Relaxed structures: Bi2ScIn3Sb2Te12

Biaxial strain was applied to a sheet of Bi2ScIn3Sb2Te12 in its plane. Positive strain is tensile. Only the atoms relaxed in the strained cells.

A sheet of Bi2ScIn3Sb2Te12, -1.5% biaxial strain in its plane, relaxed in PBE (VASP):
20
Lattice="7.3739 4.2634 0 -7.3739 4.2634 0 0 0 20.2802" pbc="T T F"
Te -2.461 4.242 6.422
Te 4.913 4.285 6.422
Te 1.296 6.395 6.5
Te 1.304 2.132 6.575
In -4.865 4.244 8.135
In 2.509 4.283 8.135
Bi -1.219 6.395 8.097
Bi -1.199 2.132 8.228
Te 3.527 2.132 10.17
Te 3.496 6.395 10.163
Te -7.28 4.261 10.29
Te 0.094 4.265 10.29
Sc 1.188 2.132 12.026
Sb -2.482 4.269 12.185
Sb 4.892 4.258 12.185
In 1.29 6.395 12.415
Te -1.174 2.132 13.771
Te 2.42 4.117 13.809
Te -4.954 4.41 13.809
Te -1.294 6.395 13.863

A sheet of Bi2ScIn3Sb2Te12, +1.5% biaxial strain in its plane, relaxed in PBE (VASP):
20
Lattice="7.5985 4.3932 0 -7.5985 4.3932 0 0 0 20.2802" pbc="T T F"
Te -2.562 4.389 6.545
Te 5.036 4.398 6.545
Te 1.301 6.59 6.613
Te 1.314 2.197 6.661
In -5.035 4.377 8.168
In 2.563 4.409 8.168
Bi -1.278 6.59 8.168
Bi -1.226 2.197 8.283
Te 3.606 2.197 10.181
Te 3.567 6.59 10.186
Te -7.485 4.427 10.273
Te 0.113 4.359 10.273
Sc 1.222 2.197 12
Sb -2.539 4.403 12.116
Sb 5.06 4.384 12.116
In 1.398 6.59 12.404
Te -1.232 2.197 13.651
Te 2.529 4.241 13.706
Te -5.069 4.545 13.706
Te -1.282 6.59 13.725

A sheet of Bi2ScIn3Sb2Te12, +3% biaxial strain in its plane, relaxed in PBE (VASP):
20
Lattice="7.7108 4.4581 0 -7.7108 4.4581 0 0 0 20.2802" pbc="T T F"
Te -2.64 4.466 6.608
Te 5.07 4.451 6.608
Te 1.295 2.229 6.683
Te 1.288 6.687 6.667
In -5.145 4.451 8.178
In 2.566 4.466 8.178
Bi -1.333 6.687 8.19
Bi -1.227 2.229 8.318
Te 3.638 2.229 10.183
Te 3.564 6.687 10.216
Te 0.115 0.077 10.251
Te 0.115 4.381 10.251
Sc 1.233 2.229 11.979
Sb 5.157 4.447 12.066
Sb -2.553 4.469 12.066
In 1.543 6.687 12.486
Te -1.262 2.229 13.589
Te -1.224 6.687 13.619
Te 2.612 4.27 13.677
Te -5.099 4.646 13.677
